ZrMo2Se4Te2 (Cm)

The starting structure is that of MoSe2 (R3m), with 1/3 of the Mo replaced by Zr and 1/3 of the Se replaced by Te in one ordered arrangement.

The geometry is from r2SCAN+D3(BJ) (our DFT code, 500 eV cutoff) under symmetry constraints. Single-point runs followed with the hybrid HSE06+D3(BJ) (our DFT code) and the hybrid HSEsol (our DFT code). Values from rVV10 (our DFT code) follow a separate relaxation.

Computing times, on virtual CPUs of a shared AMD EPYC server
Method | k-points | One run
r2SCAN+D3(BJ) (our DFT code) | 10×10×10 | 1.7 min on 8 CPUs
r2SCAN+D3(BJ) (VASP) | 10×10×10 | not given
rVV10 (our DFT code) | 10×10×10 | 3.1 min on 4 CPUs
r2SCAN (our DFT code) | 10×10×10 | 2.1 min on 4 CPUs
HSE06+D3(BJ) (our DFT code) | 10×10×10 | 3.6 min on 16 CPUs
HSEsol (our DFT code) | 10×10×10 | 3.6 min on 16 CPUs
One run is the wall time to compute the 9-atom cell from scratch, at fixed geometry with those k-points, plus any analysis of its bands, orbitals and charges, which differs between methods.

HSE06+D3(BJ) tends to make a metal's bands too wide and its moments too large, so a GGA is often nearer to measurement. HSEsol tends to make a metal's bands too wide and its moments too large, so a GGA is often nearer to measurement. HSEsol is HSE06's screened hybrid on PBEsol in place of PBE. The density of states is a broadened average over interpolated bands, and can be 20% or more from the value at the Fermi level itself.

{"space_group": "Cm (No. 8)", "abc_angstrom": [13.644, 3.445, 10.5], "angles": [90, 120.6, 90], "sites": [["Se", "2a", 0.6638, 0, 0.0857], ["Se", "2a", 0.3254, 0, 0.3974], ["Se", "2a", 0.7947, 0, 0.8155], ["Se", "2a", 0.0094, 0, 0.7629], ["Zr", "2a", 0.7873, 0, 0.5531], ["Mo", "2a", 0.1049, 0, 0.2111], ["Mo", "2a", 0.4557, 0, 0.8987], ["Te", "2a", 0.4311, 0, 0.137], ["Te", "2a", 0.0931, 0, 0.4722]]}

Property | Method and value
Formation energy (eV/atom) | r2SCAN+D3(BJ) gives −0.734, rVV10 gives −0.576
Volume per atom (Å³) | r2SCAN+D3(BJ) gives 23.60, rVV10 gives 24.44
Density of states at E_F (states/eV per atom) | r2SCAN+D3(BJ) gives 0.47, HSE06+D3(BJ) gives 0.36, rVV10 gives 0.54, HSEsol gives 0.36

It has no band gap in r2SCAN+D3(BJ). It has none in HSE06+D3(BJ) or HSEsol either.